MgAu5Hg2 (I4/mmm)

This crystal was modelled from MgAu5Ag2 (I4/mmm) by replacing Ag by Hg.

The geometry is from PBEsol (VASP, 450 eV cutoff) under symmetry constraints. Values from the machine-learned potential PET-MAD-S 1.6 and r2SCAN (VASP) follow a separate relaxation.

Computing times, on virtual CPUs of a shared AMD EPYC server
Method | k-points | One run
PBEsol (VASP) | 9×9×9 | 2.8 min on 1 CPU
r2SCAN (VASP) | 9×9×9 | 3.1 min on 2 CPUs
HSE06 (VASP) | 8×8×8 | 49 min on 16 CPUs
PET-MAD-S 1.6 | n/a | under 1 s on 1 CPU
One run is the wall time to compute the 8-atom cell from scratch, at fixed geometry with those k-points, plus any analysis of its bands, orbitals and charges, which differs between methods. HSE06 (VASP) takes its exact exchange from every second k-point along each axis.

A machine-learned potential finds that this structure, once disturbed, distorts and gains at least 17 meV per atom. PBEsol: This metal's shear constants change too much with the k-mesh or smearing to give. The density of states is a broadened average over interpolated bands, and can be 20% or more from the value at the Fermi level itself.

The crystal is tetragonal (I4/mmm). Its primitive cell in JSON:
{"lattice_angstrom": [[0.0, -4.1697, 0.0], [0.0, 0.0, -4.1697], [8.2445, -2.0849, 2.0849]], "species": ["Mg", "Hg", "Hg", "Au", "Au", "Au", "Au", "Au"], "fractional": [[0.0, 0.0, 0.0], [0.2533, 0.7467, 0.4934], [0.7467, 0.2533, 0.5066], [0.5, 0.5, 0.0], [0.6178, 0.8822, 0.7644], [0.3822, 0.1178, 0.2356], [0.1178, 0.3822, 0.7644], [0.8822, 0.6178, 0.2356]]}

Formation energy (eV/atom): PBEsol gives −0.179, PET-MAD-S 1.6 gives −0.163, r2SCAN gives −0.153
Volume per atom (Å³): PBEsol gives 17.92, PET-MAD-S 1.6 gives 18.61, r2SCAN gives 18.55
Bulk modulus (GPa): PBEsol gives 122, r2SCAN gives 101
Density of states at E_F (states/eV per atom): PBEsol gives 0.31, r2SCAN gives 0.30

It has no band gap in PBEsol. It has none in HSE06 either.

At 0 K, PBEsol finds no imaginary vibration at the zone centre, though PET-MAD-S 1.6 finds almost no stiffness against one strain.